Relaxed structures: W2TiMoTe8

In W2TiMoTe8, one Mo atom in 4 was replaced by Al or Bi. All runs used one cell of 48 atoms, in which the atoms and the lattice relaxed.

W2TiMoTe8 (P1), relaxed in r2SCAN+rVV10:
48
Lattice="-7.1476 0.002 -6.2315 -7.1445 0.0013 6.2279 1.7841 14.0592 3.1145" pbc="T T T"
Te -7.148 1.796 -4.183
Ti -10.719 0.004 -2.085
Ti -7.146 0.003 -2.084
Ti -3.573 0.002 -2.083
Te -7.149 5.247 -2.073
Te -3.576 5.247 -2.072
Te -7.147 8.812 -2.075
Te -3.573 8.811 -2.074
Te -5.365 12.27 -1.068
Te -8.932 1.805 -1.04
Te -5.359 1.804 -1.039
Te -1.786 1.803 -1.038
W -8.935 7.03 -1.034
W -5.362 7.03 -1.033
Te -12.506 5.248 1.041
Te -8.933 5.248 1.042
Te -5.36 5.247 1.042
Te -1.787 5.246 1.043
Te -8.933 8.813 1.041
Te -5.36 8.812 1.042
Te -1.787 8.811 1.043
Mo -12.507 0.004 1.057
Mo -8.934 0.003 1.058
Mo -5.361 0.002 1.059
Mo -1.788 0.002 1.059
Te -10.72 1.797 2.046
Te -7.147 1.796 2.047
Te -3.574 1.795 2.048
W -10.721 7.031 2.082
W -7.148 7.03 2.082
W -3.575 7.03 2.083
W -0.002 7.029 2.084
Te -10.719 12.263 2.074
Te -7.146 12.262 2.075
Te -3.573 12.261 2.076
Te 0 12.26 2.077
Ti -7.144 0.003 4.146
Te -7.147 5.247 4.157
Te -3.574 5.246 4.158
Te -7.145 8.812 4.155
Te -3.572 8.811 4.156
Te -5.357 1.804 5.191
W -8.934 7.03 5.196
W -5.361 7.029 5.197
Te -8.936 12.271 5.161
Te -5.363 12.27 5.162
Te -1.79 12.269 5.163
Te -5.359 8.812 7.271

W2TiMoTe8 (P1), relaxed in rVV10:
48
Lattice="-7.2544 -0.0038 -6.3233 -7.259 -0.0022 6.3286 1.8189 14.0905 3.1641" pbc="T T T"
Te -7.253 1.811 -4.236
Ti -10.885 -0.004 -2.097
Ti -7.257 -0.002 -2.098
Ti -3.629 -0.001 -2.099
Te -7.252 5.225 -2.101
Te -3.623 5.227 -2.102
Te -7.256 8.852 -2.104
Te -3.627 8.854 -2.105
Te -9.071 1.829 -1.055
Te -5.443 1.831 -1.056
Te -1.814 1.832 -1.057
Te -5.434 12.273 -1.071
W -9.066 7.039 -1.044
W -5.437 7.04 -1.045
Mo -12.696 -0.005 1.072
Mo -9.068 -0.004 1.07
Mo -5.439 -0.002 1.069
Mo -1.811 -0.001 1.068
Te -12.698 5.226 1.063
Te -9.069 5.228 1.062
Te -5.441 5.229 1.061
Te -1.813 5.231 1.059
Te -9.069 8.855 1.062
Te -5.44 8.856 1.06
Te -1.812 8.858 1.059
Te -10.884 1.81 2.091
Te -7.255 1.812 2.09
Te -3.627 1.813 2.088
W -10.881 7.041 2.121
W -7.253 7.043 2.119
W -3.625 7.044 2.118
W 0.004 7.046 2.117
Te -10.887 12.255 2.113
Te -7.258 12.257 2.111
Te -3.63 12.258 2.11
Te -0.001 12.26 2.109
Ti -7.259 -0.001 4.228
Te -7.254 5.226 4.225
Te -3.626 5.228 4.224
Te -7.258 8.853 4.222
Te -3.63 8.855 4.221
Te -5.445 1.831 5.27
W -9.068 7.039 5.282
W -5.44 7.041 5.281
Te -9.065 12.273 5.257
Te -5.436 12.274 5.255
Te -1.808 12.276 5.254
Te -5.443 8.857 7.386

Al substituting for Mo in W2TiMoTe8 (P1), 1 in 4, relaxed in r2SCAN+rVV10:
48
Lattice="-7.1974 -0.0021 -6.2124 -7.2016 0.0027 6.2171 1.7982 14.0946 3.1121" pbc="T T T"
Te -7.261 1.815 -4.161
Te -7.197 5.272 -2.063
Te -3.601 5.264 -2.062
Te -7.199 8.819 -2.062
Te -3.604 8.827 -2.066
Ti -3.594 0.003 -2.002
Te -1.8 1.833 -1.082
Te -5.459 12.27 -1.058
Te -9.001 1.822 -1.026
Te -5.421 1.796 -1.021
W -8.999 7.044 -1.025
W -5.395 7.046 -1.026
Mo -12.788 0.003 1.011
Mo -5.214 0 1.01
Te -12.603 5.268 1.044
Te -5.395 5.269 1.046
Te -1.798 5.274 1.04
Te -9.002 8.822 1.05
Te -5.396 8.825 1.045
Te -1.803 8.83 1.042
Ti -8.965 14.083 1.015
Ti -5.44 14.084 1.017
Al -9.001 0.018 1.136
Te -8.998 5.269 1.053
Te -0.003 12.263 2.025
Te -10.943 1.78 2.069
Te -7.061 1.777 2.065
Te -3.541 1.819 2.052
W -10.804 7.044 2.083
W -7.195 7.048 2.082
W -3.596 7.048 2.079
W 0.002 7.051 2.072
Te -7.202 12.25 2.067
Te -10.789 12.295 2.09
Te -3.615 12.294 2.087
Mo -0.005 14.093 4.149
Ti -7.209 0.005 4.212
Te -7.197 5.273 4.155
Te -3.601 5.271 4.153
Te -7.203 8.83 4.155
Te -3.596 8.828 4.151
Te -5.381 1.798 5.192
W -9.004 7.052 5.184
W -5.397 7.053 5.186
Te -9.128 12.336 5.162
Te -5.277 12.333 5.161
Te -1.746 12.268 5.156
Te -5.398 8.832 7.257

Al substituting for Mo in W2TiMoTe8 (P1), 1 in 4, relaxed in rVV10:
48
Lattice="-7.3118 -0.0037 -6.3077 -7.3086 0.0023 6.3039 1.8297 14.1438 3.1601" pbc="T T T"
Te -7.381 1.852 -4.22
Te -7.307 5.261 -2.096
Te -3.656 5.256 -2.094
Te -7.312 8.875 -2.097
Te -3.658 8.883 -2.1
Ti -3.65 0.003 -2.028
Te -1.829 1.861 -1.104
Te -5.545 12.275 -1.072
Te -9.139 1.838 -1.042
Te -5.514 1.825 -1.045
W -9.139 7.065 -1.044
W -5.48 7.071 -1.045
Mo -13 0 1.016
Mo -5.277 0.002 1.017
Ti -9.104 14.127 1.015
Ti -5.515 14.127 1.016
Te -12.796 5.258 1.053
Te -9.135 5.254 1.064
Te -5.475 5.26 1.059
Te -1.826 5.267 1.056
Te -9.137 8.876 1.058
Te -5.48 8.882 1.058
Te -1.826 8.885 1.053
Al -9.134 0.023 1.164
Te 0.001 12.285 2.049
Te -11.119 1.8 2.099
Te -7.155 1.802 2.103
Te -3.586 1.855 2.087
W -10.97 7.067 2.106
W -7.305 7.07 2.109
W -3.652 7.075 2.109
W 0.003 7.075 2.105
Te -10.946 12.311 2.109
Te -7.31 12.272 2.091
Te -3.673 12.312 2.111
Te -7.306 5.26 4.214
Te -3.655 5.263 4.213
Te -7.306 8.887 4.209
Te -3.649 8.886 4.212
Mo 0.003 14.14 4.208
Ti -7.316 0.006 4.279
Te -1.763 12.281 5.235
Te -9.27 12.366 5.237
Te -5.347 12.367 5.239
Te -5.452 1.828 5.261
W -9.137 7.076 5.253
W -5.481 7.078 5.261
Te -5.478 8.89 7.362

Bi substituting for Mo in W2TiMoTe8 (P1), 1 in 4, relaxed in r2SCAN+rVV10:
48
Lattice="-7.2384 0.0004 -6.2689 -7.2379 -0.0001 6.2684 1.8094 14.1218 3.1338" pbc="T T T"
Te -7.321 1.844 -4.257
Ti -10.765 0 -2.201
Ti -7.332 0 -2.2
Te -7.232 5.292 -2.099
Te -3.616 5.288 -2.088
Te -7.24 8.821 -2.094
Te -3.624 8.832 -2.099
Ti -3.678 0 -1.941
Te -9.048 1.94 -1.263
Te -1.81 1.816 -1.094
Te -5.511 12.278 -1.123
Te -12.566 1.788 -0.99
Te -5.53 1.788 -0.989
W -9.048 7.05 -1.048
W -5.424 7.06 -1.05
Mo -12.872 0 1.048
Mo -5.224 0 1.049
Mo -1.81 -0.001 1.037
Te -12.671 5.292 1.034
Te -9.045 5.281 1.047
Te -5.425 5.293 1.041
Te -1.81 5.298 1.033
Te -9.053 8.82 1.04
Te -5.424 8.828 1.039
Te -1.81 8.837 1.042
Bi -9.048 0.001 1.1
Te -7.239 12.183 1.871
Te -3.538 1.844 2.012
Te -0.001 12.304 2.041
W -10.861 7.052 2.088
W -7.236 7.062 2.088
W -3.615 7.063 2.085
W -0.001 7.063 2.08
Te -10.757 12.333 2.144
Te -3.721 12.333 2.144
Te -11.159 1.827 2.235
Te -6.937 1.827 2.236
Te -7.237 5.298 4.181
Te -3.627 5.294 4.173
Te -7.237 8.843 4.175
Te -3.611 8.829 4.175
Ti -7.18 -0.001 4.327
Te -1.729 12.278 5.146
W -9.05 7.07 5.217
W -5.428 7.07 5.222
Te -9.349 12.295 5.369
Te -5.128 12.294 5.368
Te -5.425 8.833 7.315

Bi substituting for Mo in W2TiMoTe8 (P1), 1 in 4, relaxed in rVV10:
48
Lattice="-7.3513 -0.0008 -6.3682 -7.3502 -0.0024 6.367 1.841 14.1778 3.1822" pbc="T T T"
Te -7.437 1.875 -4.327
Ti -10.918 -0.002 -2.246
Ti -7.46 -0.001 -2.245
Te -7.341 5.285 -2.135
Te -3.669 5.285 -2.123
Te -7.351 8.878 -2.129
Te -3.68 8.89 -2.137
Ti -3.743 -0.002 -1.972
Te -9.19 1.976 -1.293
Te -1.839 1.837 -1.115
W -9.185 7.075 -1.067
W -5.507 7.084 -1.069
Te -5.595 12.3 -1.145
Te -12.752 1.806 -1.004
Te -5.627 1.809 -1.003
Te -12.866 5.284 1.046
Te -1.837 5.297 1.045
Mo -13.068 -0.003 1.074
Bi -9.188 -0.001 1.116
Mo -5.309 -0.002 1.074
Mo -1.84 -0.001 1.052
Te -9.182 5.273 1.062
Te -5.508 5.287 1.056
Te -9.193 8.875 1.052
Te -5.503 8.881 1.051
Te -1.835 8.901 1.063
Te -7.349 12.199 1.889
Te -3.593 1.877 2.042
W -11.029 7.075 2.116
W -7.347 7.088 2.121
W -3.668 7.089 2.116
W 0.002 7.09 2.112
Te 0.002 12.337 2.068
Te -10.91 12.366 2.178
Te -3.785 12.366 2.178
Te -11.332 1.857 2.284
Te -7.046 1.857 2.284
Te -7.35 5.295 4.247
Te -3.683 5.291 4.239
Te -7.348 8.905 4.239
Te -3.665 8.887 4.239
Te -1.751 12.299 5.224
W -9.189 7.102 5.301
W -5.513 7.099 5.303
Te -9.49 12.315 5.464
Te -5.206 12.316 5.464
Te -5.508 8.892 7.429
Ti -5.444 14.174 7.578
